Relaxed structures: InAlP2

In InAlP2, a fraction x of the In atoms was replaced by Ga. Every composition used one cell of 8 atoms with 2 of these sites, and the atoms and the lattice relaxed.

InGaAl2P4 (R3m), relaxed in PBE (VASP):
{"group": "R3m", "cell": {"a": 3.973, "c": 38.933}, "sites": [["Al", "3a", 0, 0, 0.0027], ["Al", "3a", 0, 0, 0.4976], ["Ga", "3a", 0, 0, 0.7499], ["In", "3a", 0, 0, 0.2495], ["P", "3a", 0, 0, 0.1834], ["P", "3a", 0, 0, 0.4365], ["P", "3a", 0, 0, 0.6885], ["P", "3a", 0, 0, 0.9419]]}
